Relaxed structures: Ga2AsSb

In Ga2AsSb, one As atom in 8 (site 2 of 2) was replaced by Sn or Te. All runs used one cell of 32 atoms, in which the atoms and the lattice relaxed.

Ga2AsSb (P1), relaxed in r2SCAN (our DFT code):
32
Lattice="-5.6479 -2.0897 -7.116 -6.9068 6.2595 0.0059 8.1691 2.087 -7.124" pbc="T T T"
Ga -1.338 4.17 -12.35
Sb 1.272 -0.002 -11.985
Ga 1.983 2.085 -10.572
Ga -4.925 4.17 -10.567
As -2.481 -0.003 -10.18
As 4.427 2.086 -10.184
As -2.48 4.171 -10.179
Ga -1.794 2.084 -8.984
Ga -8.701 4.169 -8.979
Ga -1.793 6.258 -8.983
As 0.629 2.086 -8.504
As -6.279 4.171 -8.499
As 0.63 6.26 -8.503
Ga 1.17 -0.002 -7.242
Ga -5.737 2.084 -7.237
Ga 1.171 4.172 -7.241
Sb -3.157 2.086 -6.709
Sb -10.065 4.171 -6.704
Sb 3.751 4.174 -6.713
Sb -3.156 6.259 -6.708
Ga -2.6 -0.002 -5.231
Ga 4.309 2.086 -5.235
Ga -2.599 4.172 -5.23
Sb 0.012 0 -4.865
Sb -6.896 2.085 -4.86
Sb 0.012 4.174 -4.864
Ga 0.722 2.086 -3.452
Ga -6.186 4.172 -3.447
As -3.741 4.173 -3.059
Ga -3.054 2.085 -1.864
As -0.632 2.087 -1.384
Ga -0.09 -0.001 -0.122

Ga2AsSb (P1), relaxed in PBEsol (our DFT code):
32
Lattice="-5.6404 -2.0849 -7.1077 -6.8959 6.2377 0.0067 8.1577 2.0804 -7.1146" pbc="T T T"
Ga -1.337 4.154 -12.331
Sb 1.268 -0.003 -11.974
Ga 1.981 2.076 -10.556
Ga -4.917 4.154 -10.551
As -2.48 -0.005 -10.166
As 4.419 2.078 -10.17
As -2.478 4.156 -10.165
Ga -1.789 2.075 -8.972
Ga -8.686 4.152 -8.967
Ga -1.787 6.235 -8.971
As 0.629 2.078 -8.494
As -6.268 4.155 -8.489
As 0.631 6.238 -8.492
Ga 1.168 -0.003 -7.233
Ga -5.729 2.074 -7.227
Ga 1.17 4.157 -7.231
Sb -3.152 2.078 -6.704
Sb -10.049 4.155 -6.699
Sb 3.747 4.16 -6.708
Sb -3.15 6.238 -6.703
Ga -2.597 -0.004 -5.221
Ga 4.302 2.079 -5.225
Ga -2.595 4.156 -5.22
Sb 0.01 0 -4.863
Sb -6.888 2.077 -4.858
Sb 0.011 4.16 -4.861
Ga 0.722 2.078 -3.445
Ga -6.175 4.156 -3.44
As -3.737 4.158 -3.053
Ga -3.047 2.077 -1.861
As -0.629 2.08 -1.383
Ga -0.09 -0.001 -0.121

Ga2AsSb (P1), relaxed in BEEF-vdW (VASP):
32
Lattice="-5.7682 -2.1321 -7.2689 -7.0511 6.3802 0.0055 8.3411 2.1293 -7.2754" pbc="T T T"
Ga -1.368 4.248 -12.613
Sb 1.294 0.006 -12.245
Ga 2.024 2.135 -10.801
Ga -5.029 4.259 -10.796
As -2.536 -0.009 -10.399
As 4.519 2.122 -10.402
As -2.534 4.247 -10.398
Ga -1.829 2.116 -9.171
Ga -8.882 4.241 -9.167
Ga -1.827 6.372 -9.17
As 0.645 2.127 -8.688
As -6.408 4.252 -8.684
As 0.647 6.382 -8.687
Ga 1.195 -0.002 -7.394
Ga -5.858 2.123 -7.389
Ga 1.197 4.253 -7.393
Sb -3.225 2.122 -6.852
Sb 3.83 4.253 -6.856
Sb -3.223 6.378 -6.851
Sb -10.278 4.247 -6.848
Ga -2.656 -0.006 -5.342
Ga 4.399 2.125 -5.345
Ga -2.654 4.249 -5.34
Sb 0.008 0.008 -4.972
Sb -7.045 2.133 -4.968
Sb 0.01 4.263 -4.971
Ga 0.737 2.136 -3.529
Ga -6.316 4.261 -3.524
As -3.821 4.248 -3.126
Ga -3.116 2.118 -1.899
As -0.641 2.128 -1.416
Ga -0.091 -0.001 -0.122

Ga2AsSb (P1), relaxed in r2SCAN+D3(BJ)-ATM (our DFT code):
32
Lattice="-5.626 -2.0811 -7.0886 -6.8793 6.2317 0.0059 8.1365 2.0776 -7.0955" pbc="T T T"
Ga -1.334 4.151 -12.301
Sb 1.267 -0.002 -11.939
Ga 1.976 2.075 -10.529
Ga -4.905 4.151 -10.525
As -2.472 -0.003 -10.139
As 4.409 2.076 -10.143
As -2.471 4.152 -10.138
Ga -1.787 2.074 -8.948
Ga -8.667 4.15 -8.944
Ga -1.786 6.229 -8.947
As 0.626 2.076 -8.471
As -6.254 4.152 -8.466
As 0.627 6.231 -8.47
Ga 1.164 -0.003 -7.214
Ga -5.716 2.073 -7.209
Ga 1.165 4.153 -7.213
Sb -3.145 2.076 -6.684
Sb -10.026 4.152 -6.679
Sb 3.736 4.155 -6.687
Sb -3.144 6.232 -6.682
Ga -2.59 -0.003 -5.21
Ga 4.291 2.077 -5.213
Ga -2.589 4.153 -5.209
Sb 0.011 0 -4.847
Sb -6.869 2.076 -4.842
Sb 0.012 4.155 -4.846
Ga 0.72 2.076 -3.437
Ga -6.16 4.153 -3.433
As -3.726 4.154 -3.046
Ga -3.042 2.076 -1.856
As -0.629 2.078 -1.379
Ga -0.091 -0.001 -0.122

Ga2AsSb (P1), relaxed in HSE06 (our DFT code):
32
Lattice="-5.6612 -2.0909 -7.1322 -6.9222 6.2741 0.0019 8.18 2.0883 -7.1336" pbc="T T T"
Ga -1.347 4.18 -12.378
Sb 1.268 -0.002 -12.007
Ga 1.978 2.089 -10.593
Ga -4.943 4.181 -10.591
As -2.491 -0.001 -10.202
As 4.429 2.088 -10.203
As -2.492 4.181 -10.201
Ga -1.804 2.09 -9.002
Ga -8.725 4.182 -9.001
Ga -1.805 6.271 -9.001
As 0.624 2.09 -8.517
As -6.297 4.182 -8.516
As 0.624 6.272 -8.517
Ga 1.171 -0.001 -7.253
Ga -5.751 2.091 -7.251
Ga 1.17 4.181 -7.252
Sb -3.167 2.091 -6.723
Sb -10.088 4.183 -6.722
Sb 3.754 4.18 -6.724
Sb -3.168 6.273 -6.722
Ga -2.605 0 -5.245
Ga 4.316 2.089 -5.246
Ga -2.606 4.182 -5.245
Sb 0.009 -0.001 -4.874
Sb -6.912 2.092 -4.873
Sb 0.008 4.181 -4.874
Ga 0.719 2.09 -3.46
Ga -6.202 4.182 -3.458
As -3.752 4.182 -3.068
Ga -3.063 2.091 -1.869
As -0.635 2.091 -1.385
Ga -0.089 0 -0.12

Ga2AsSb (P1), relaxed in LDA (CP2K):
32
Lattice="-5.5907 -2.0708 -7.0417 -6.8373 6.1958 0.0082 8.0897 2.0662 -7.0516" pbc="T T T"
Ga -1.32 4.127 -12.225
Sb 1.26 -0.003 -11.863
Ga 1.962 2.062 -10.467
Ga -4.877 4.126 -10.46
As -2.456 -0.005 -10.075
As 4.384 2.064 -10.079
As -2.455 4.127 -10.073
Ga -1.776 2.06 -8.888
Ga -8.614 4.124 -8.881
Ga -1.774 6.192 -8.886
As 0.627 2.063 -8.414
As -6.212 4.127 -8.407
As 0.628 6.196 -8.412
Ga 1.163 -0.004 -7.162
Ga -5.676 2.06 -7.155
Ga 1.164 4.128 -7.16
Sb -3.123 2.064 -6.639
Sb -9.962 4.128 -6.633
Sb 3.717 4.133 -6.644
Sb -3.121 6.197 -6.638
Ga -2.571 -0.003 -5.18
Ga 4.269 2.066 -5.185
Ga -2.569 4.129 -5.179
Sb 0.011 0 -4.816
Sb -6.828 2.063 -4.81
Sb 0.012 4.132 -4.814
Ga 0.713 2.064 -3.42
Ga -6.126 4.128 -3.414
As -3.704 4.13 -3.026
Ga -3.025 2.062 -1.841
As -0.623 2.066 -1.367
Ga -0.087 -0.001 -0.115

Sn substituting for As (site 2 of 2) in Ga2AsSb (P1), 1 in 8, relaxed in r2SCAN (our DFT code):
32
Lattice="-5.6987 -2.1017 -7.1618 -6.9471 6.2979 -0.0122 8.1901 2.0909 -7.1257" pbc="T T T"
Ga -1.401 4.161 -12.427
Sb 1.257 -0.005 -12.018
Ga 1.961 2.1 -10.601
Ga -4.989 4.192 -10.61
As -2.521 0.018 -10.216
As 4.412 2.067 -10.194
As -2.53 4.19 -10.237
Ga -1.839 2.1 -9.057
Ga -8.735 4.27 -9.012
Ga -1.861 6.277 -9.038
As 0.589 2.092 -8.53
As -6.316 4.232 -8.514
As 0.551 6.286 -8.509
Ga -5.805 2.101 -7.281
Ga 1.171 4.185 -7.29
Ga 1.171 0.014 -7.239
Sb -3.209 2.094 -6.787
Sb -10.114 4.21 -6.732
Sb 3.748 4.156 -6.727
Sb -3.187 6.316 -6.743
Ga -2.567 4.187 -5.366
Ga -2.663 0.029 -5.258
Ga 4.335 2.089 -5.219
Sb -0.056 0.014 -4.884
Sb -6.99 2.087 -4.904
Sb 0.027 4.19 -4.888
Ga 0.719 2.084 -3.451
Ga -6.335 4.199 -3.492
Sn -3.784 4.2 -3.067
Ga -3.026 2.021 -1.868
As -0.612 2.065 -1.354
Ga -6.995 6.275 -0.123

Sn substituting for As (site 2 of 2) in Ga2AsSb (P1), 1 in 8, relaxed in PBEsol (our DFT code):
32
Lattice="-5.6816 -2.0961 -7.1384 -6.9272 6.2762 -0.01 8.1691 2.084 -7.1049" pbc="T T T"
Ga -1.397 4.142 -12.389
Sb 1.257 -0.005 -11.983
Ga 1.959 2.092 -10.565
Ga -4.974 4.175 -10.575
As -2.514 0.015 -10.183
As 4.401 2.062 -10.159
As -2.522 4.174 -10.203
Ga -1.83 2.091 -9.031
Ga -8.705 4.255 -8.981
Ga -1.855 6.254 -9.009
As 0.59 2.083 -8.502
As -6.294 4.217 -8.484
As 0.551 6.265 -8.481
Ga -5.788 2.093 -7.256
Ga 1.171 4.17 -7.267
Ga 1.171 0.014 -7.214
Sb -3.198 2.088 -6.771
Sb 3.743 4.14 -6.714
Sb -10.079 4.195 -6.711
Sb -3.174 6.295 -6.723
Ga -2.56 4.172 -5.341
Ga -2.661 0.031 -5.241
Ga 4.325 2.082 -5.203
Sb -0.06 0.014 -4.87
Sb -6.971 2.078 -4.887
Sb 0.029 4.175 -4.876
Ga -6.32 4.184 -3.476
Ga 0.718 2.077 -3.441
Sn -3.776 4.186 -3.054
Ga -3.011 2.014 -1.86
As -0.605 2.059 -1.349
Ga -6.971 6.252 -0.12

Sn substituting for As (site 2 of 2) in Ga2AsSb (P1), 1 in 8, relaxed in BEEF-vdW (VASP):
32
Lattice="-5.8207 -2.1424 -7.3247 -7.0983 6.4255 -0.0121 8.3622 2.1262 -7.2838" pbc="T T T"
Ga -1.437 4.237 -12.706
Sb 1.277 -0.005 -12.292
Ga 1.999 2.141 -10.84
Ga -5.103 4.282 -10.849
As -2.577 0.015 -10.45
As -2.591 4.269 -10.47
As 4.502 2.102 -10.422
Ga -1.879 2.139 -9.258
Ga -8.922 4.355 -9.208
Ga -1.904 6.394 -9.238
As 0.6 2.13 -8.725
As -6.452 4.32 -8.705
As 0.56 6.407 -8.701
Ga 1.189 4.262 -7.452
Ga 1.194 0.016 -7.396
Ga -5.927 2.145 -7.444
Sb -3.277 2.133 -6.942
Sb 3.822 4.233 -6.88
Sb -10.329 4.296 -6.883
Sb -3.26 6.44 -6.897
Ga -2.627 4.267 -5.484
Ga -2.721 0.027 -5.373
Ga 4.424 2.126 -5.338
Sb -0.061 0.016 -4.993
Sb -7.144 2.131 -5.021
Sb 0.021 4.278 -5.001
Ga -6.478 4.282 -3.572
Ga 0.731 2.132 -3.531
Sn -3.871 4.281 -3.135
Ga -3.083 2.057 -1.903
As -0.619 2.105 -1.384
Ga -7.14 6.4 -0.119

Sn substituting for As (site 2 of 2) in Ga2AsSb (P1), 1 in 8, relaxed in r2SCAN+D3(BJ)-ATM (our DFT code):
32
Lattice="-5.6761 -2.0932 -7.1325 -6.9186 6.2719 -0.0127 8.1559 2.0822 -7.0951" pbc="T T T"
Ga -1.397 4.142 -12.376
Sb 1.252 -0.005 -11.968
Ga 1.954 2.091 -10.555
Ga -4.969 4.174 -10.566
As -2.512 0.018 -10.173
As -2.521 4.172 -10.193
As 4.393 2.058 -10.149
Ga -1.831 2.092 -9.02
Ga -8.698 4.254 -8.975
Ga -1.854 6.251 -9.001
As 0.585 2.082 -8.494
As -6.29 4.215 -8.478
As 0.547 6.26 -8.473
Ga -5.784 2.093 -7.252
Ga 1.164 4.168 -7.26
Ga 1.165 0.014 -7.209
Sb -3.198 2.086 -6.761
Sb 3.732 4.138 -6.701
Sb -10.072 4.193 -6.706
Sb -3.175 6.29 -6.716
Ga -2.557 4.169 -5.343
Ga -2.655 0.03 -5.236
Ga 4.317 2.081 -5.197
Sb -0.058 0.015 -4.864
Sb -6.962 2.078 -4.884
Sb 0.027 4.173 -4.867
Ga -6.31 4.182 -3.478
Ga 0.717 2.075 -3.436
Sn -3.769 4.183 -3.053
Ga -3.012 2.012 -1.86
As -0.608 2.057 -1.348
Ga -6.965 6.248 -0.124

Sn substituting for As (site 2 of 2) in Ga2AsSb (P1), 1 in 8, relaxed in HSE06 (our DFT code):
32
Lattice="-5.7134 -2.0999 -7.1844 -6.9647 6.2999 -0.0146 8.2107 2.0942 -7.1494" pbc="T T T"
Ga -1.402 4.167 -12.468
Sb 1.256 -0.003 -12.06
Ga 1.965 2.105 -10.635
Ga -5.004 4.197 -10.645
As -2.53 0.02 -10.251
As -2.539 4.194 -10.273
As 4.423 2.071 -10.232
Ga -1.842 2.105 -9.085
Ga -1.867 6.284 -9.068
Ga -8.759 4.274 -9.039
As 0.593 2.095 -8.559
As -6.333 4.235 -8.543
As 0.551 6.29 -8.54
Ga 1.176 0.018 -7.26
Ga -5.816 2.105 -7.302
Ga 1.179 4.191 -7.31
Sb -3.215 2.098 -6.813
Sb -10.142 4.213 -6.757
Sb 3.761 4.157 -6.75
Sb -3.195 6.32 -6.774
Ga -2.572 4.194 -5.38
Ga -2.667 0.033 -5.276
Ga 4.345 2.091 -5.236
Sb -0.057 0.015 -4.904
Sb -7.008 2.089 -4.924
Sb 0.027 4.193 -4.911
Ga 0.718 2.089 -3.463
Ga -6.352 4.202 -3.5
Sn -3.796 4.199 -3.083
Ga -3.035 2.024 -1.868
As -0.613 2.066 -1.359
Ga -7.013 6.277 -0.123

Sn substituting for As (site 2 of 2) in Ga2AsSb (P1), 1 in 8, relaxed in LDA (CP2K):
32
Lattice="-5.6371 -2.0795 -7.0825 -6.8722 6.2292 -0.0113 8.1019 2.0674 -7.0467" pbc="T T T"
Ga -1.383 4.113 -12.293
Sb 1.243 -0.005 -11.886
Ga 1.939 2.076 -10.487
Ga -4.939 4.143 -10.497
As -2.496 0.012 -10.103
As 4.365 2.049 -10.08
As -2.504 4.143 -10.122
Ga -1.82 2.074 -8.954
Ga -8.647 4.211 -8.913
Ga -1.841 6.21 -8.934
As 0.584 2.067 -8.432
As -6.251 4.183 -8.418
As 0.55 6.218 -8.413
Ga 1.161 0.011 -7.154
Ga -5.739 2.077 -7.195
Ga 1.162 4.139 -7.202
Sb -3.173 2.074 -6.712
Sb 3.712 4.11 -6.655
Sb -10.001 4.163 -6.659
Sb -3.151 6.244 -6.669
Ga -2.546 4.141 -5.295
Ga -2.633 0.029 -5.205
Ga 4.29 2.065 -5.167
Sb -0.056 0.011 -4.829
Sb -6.913 2.067 -4.848
Sb 0.022 4.144 -4.836
Ga -6.257 4.153 -3.453
Ga 0.707 2.063 -3.419
Sn -3.745 4.154 -3.036
Ga -2.998 2.012 -1.847
As -0.606 2.045 -1.338
Ga -6.915 6.208 -0.116

Te substituting for As (site 2 of 2) in Ga2AsSb (P1), 1 in 8, relaxed in r2SCAN (our DFT code):
32
Lattice="-5.7008 -2.0816 -7.1595 -6.9786 6.3533 -0.0233 8.2331 2.1284 -7.1721" pbc="T T T"
Ga -1.363 4.263 -12.451
Sb 1.291 0.038 -12.058
Ga -4.977 4.29 -10.665
Ga 1.981 2.142 -10.631
As -2.518 0.075 -10.263
As 4.445 2.095 -10.264
As -2.521 4.262 -10.271
Ga -1.82 2.171 -9.074
Ga -1.842 6.362 -9.077
Ga -8.74 4.476 -8.95
As 0.614 2.14 -8.564
As -6.315 4.285 -8.566
As 0.584 6.369 -8.543
Ga 1.179 0.045 -7.298
Ga -5.813 2.173 -7.304
Ga 1.173 4.243 -7.328
Sb -3.21 2.112 -6.798
Sb -3.206 6.403 -6.792
Sb 3.757 4.223 -6.739
Sb -10.172 4.263 -6.729
Ga -2.516 4.254 -5.471
Ga -2.636 0.043 -5.268
Ga 4.368 2.126 -5.263
Sb -0.011 0.046 -4.916
Sb -6.976 2.095 -4.915
Sb 0.058 4.241 -4.91
Ga 0.718 2.125 -3.476
Ga -6.483 4.255 -3.53
Te -3.791 4.236 -3.094
Ga -3.029 1.931 -1.776
As -0.606 2.111 -1.377
Ga -0.08 0.006 -0.121

Te substituting for As (site 2 of 2) in Ga2AsSb (P1), 1 in 8, relaxed in PBEsol (our DFT code):
32
Lattice="-5.6817 -2.0756 -7.137 -6.9565 6.3339 -0.0218 8.2097 2.1231 -7.1532" pbc="T T T"
Ga -1.355 4.251 -12.412
Sb 1.289 0.04 -12.025
Ga 1.978 2.136 -10.598
Ga -4.958 4.279 -10.634
As -2.51 0.075 -10.232
As 4.434 2.088 -10.234
As -2.511 4.249 -10.238
Ga -1.831 6.343 -9.05
Ga -1.811 2.164 -9.048
Ga -8.712 4.458 -8.925
As 0.615 2.134 -8.537
As -6.291 4.272 -8.541
As 0.588 6.353 -8.514
Ga 1.176 0.045 -7.278
Ga -5.794 2.169 -7.281
Ga 1.169 4.232 -7.307
Sb -3.198 2.103 -6.78
Sb -3.194 6.386 -6.774
Sb -10.138 4.247 -6.709
Sb 3.747 4.212 -6.721
Ga -2.509 4.24 -5.452
Ga -2.627 0.041 -5.252
Ga 4.355 2.121 -5.249
Sb -0.01 0.047 -4.904
Sb -6.952 2.086 -4.899
Sb 0.06 4.23 -4.896
Ga 0.717 2.119 -3.466
Ga -6.458 4.241 -3.518
Te -3.779 4.222 -3.082
Ga -3.02 1.928 -1.772
As -0.601 2.108 -1.372
Ga -0.081 0.009 -0.121

Te substituting for As (site 2 of 2) in Ga2AsSb (P1), 1 in 8, relaxed in BEEF-vdW (VASP):
32
Lattice="-5.8154 -2.123 -7.3054 -7.1156 6.476 -0.0253 8.3947 2.1713 -7.3153" pbc="T T T"
Ga -1.392 4.346 -12.704
Sb 1.312 0.043 -12.3
Ga -5.078 4.379 -10.88
Ga 2.015 2.19 -10.848
As -2.572 0.078 -10.475
As 4.531 2.133 -10.472
As -2.573 4.343 -10.481
Ga -1.858 2.213 -9.255
Ga -1.873 6.482 -9.259
Ga -8.919 4.56 -9.136
As 0.626 2.178 -8.737
As -6.441 4.369 -8.74
As 0.601 6.49 -8.715
Ga 1.198 4.32 -7.471
Ga 1.206 0.046 -7.438
Ga -5.925 2.218 -7.449
Sb -3.272 2.148 -6.933
Sb -10.374 4.341 -6.868
Sb 3.832 4.305 -6.873
Sb -3.265 6.526 -6.93
Ga -2.564 4.333 -5.585
Ga -2.687 0.037 -5.376
Ga 4.455 2.168 -5.373
Sb -0.014 0.054 -5.014
Sb -7.119 2.136 -5.017
Sb 0.058 4.329 -5.007
Ga -6.617 4.339 -3.611
Ga 0.728 2.175 -3.545
Te -3.87 4.317 -3.163
Ga -3.093 1.969 -1.813
As -0.619 2.152 -1.403
Ga -0.08 0.006 -0.119

Te substituting for As (site 2 of 2) in Ga2AsSb (P1), 1 in 8, relaxed in r2SCAN+D3(BJ)-ATM (our DFT code):
32
Lattice="-5.6757 -2.0728 -7.128 -6.9494 6.3276 -0.0223 8.1995 2.1197 -7.1428" pbc="T T T"
Ga -1.355 4.246 -12.397
Sb 1.288 0.039 -12.007
Ga 1.975 2.134 -10.585
Ga -4.953 4.273 -10.619
As -2.506 0.075 -10.218
As 4.429 2.086 -10.22
As -2.508 4.245 -10.225
Ga -1.811 2.162 -9.035
Ga -1.833 6.336 -9.038
Ga -8.702 4.458 -8.911
As 0.612 2.132 -8.527
As -6.286 4.268 -8.529
As 0.583 6.345 -8.505
Ga 1.173 0.046 -7.269
Ga -5.789 2.166 -7.274
Ga 1.167 4.227 -7.298
Sb -3.197 2.103 -6.769
Sb -3.193 6.378 -6.763
Sb -10.129 4.245 -6.7
Sb 3.741 4.206 -6.711
Ga -2.505 4.237 -5.446
Ga -2.624 0.043 -5.245
Ga 4.35 2.118 -5.241
Sb -0.01 0.046 -4.896
Sb -6.945 2.086 -4.894
Sb 0.059 4.224 -4.889
Ga 0.717 2.117 -3.461
Ga -6.453 4.237 -3.513
Te -3.774 4.218 -3.078
Ga -3.016 1.923 -1.768
As -0.602 2.103 -1.371
Ga -0.081 0.007 -0.121

Te substituting for As (site 2 of 2) in Ga2AsSb (P1), 1 in 8, relaxed in HSE06 (our DFT code):
32
Lattice="-5.6883 -2.0932 -7.1852 -6.9862 6.3514 0.0057 8.2651 2.12 -7.2318" pbc="T T T"
Ga -1.328 4.251 -12.506
Sb 1.325 0.025 -12.134
Ga 2.012 2.126 -10.689
Ga -4.954 4.274 -10.703
As -2.489 0.069 -10.318
As 4.485 2.088 -10.336
As -2.49 4.255 -10.318
Ga -1.802 2.16 -9.108
Ga -1.823 6.351 -9.104
Ga -8.731 4.46 -8.965
As 0.643 2.122 -8.612
As -6.293 4.263 -8.594
As 0.615 6.351 -8.583
Ga 1.192 4.22 -7.355
Ga 1.198 0.019 -7.333
Ga -5.801 2.146 -7.316
Sb -3.191 2.105 -6.825
Sb 3.783 4.224 -6.785
Sb -3.188 6.4 -6.815
Sb -10.165 4.255 -6.737
Ga -2.506 4.25 -5.484
Ga -2.622 0.035 -5.288
Ga 4.386 2.126 -5.301
Sb 0.007 0.036 -4.947
Sb -6.968 2.089 -4.923
Sb 0.073 4.236 -4.937
Ga 0.728 2.118 -3.494
Ga -6.475 4.244 -3.518
Te -3.777 4.238 -3.101
Ga -3.034 1.929 -1.767
As -0.598 2.102 -1.385
Ga -0.085 -0.006 -0.111

Te substituting for As (site 2 of 2) in Ga2AsSb (P1), 1 in 8, relaxed in LDA (CP2K):
32
Lattice="-5.6396 -2.0606 -7.0808 -6.9048 6.2854 -0.021 8.1493 2.107 -7.097" pbc="T T T"
Ga -1.341 4.218 -12.319
Sb 1.278 0.039 -11.929
Ga -4.924 4.244 -10.553
Ga 1.96 2.119 -10.519
As -2.492 0.073 -10.154
As 4.4 2.072 -10.157
As -2.492 4.216 -10.159
Ga -1.801 2.146 -8.975
Ga -1.82 6.295 -8.976
Ga -8.651 4.419 -8.853
As 0.611 2.116 -8.468
As -6.244 4.238 -8.471
As 0.584 6.304 -8.445
Ga 1.171 0.043 -7.214
Ga -5.746 2.152 -7.217
Ga 1.165 4.199 -7.244
Sb -3.173 2.088 -6.725
Sb -10.063 4.215 -6.654
Sb 3.721 4.18 -6.667
Sb -3.169 6.336 -6.72
Ga -2.487 4.208 -5.412
Ga -2.604 0.04 -5.216
Ga 4.326 2.104 -5.213
Sb -0.011 0.046 -4.864
Sb -6.902 2.071 -4.86
Sb 0.059 4.197 -4.857
Ga -6.411 4.208 -3.492
Ga 0.708 2.103 -3.443
Te -3.751 4.19 -3.06
Ga -3.001 1.917 -1.758
As -0.596 2.092 -1.359
Ga -0.077 0.009 -0.113
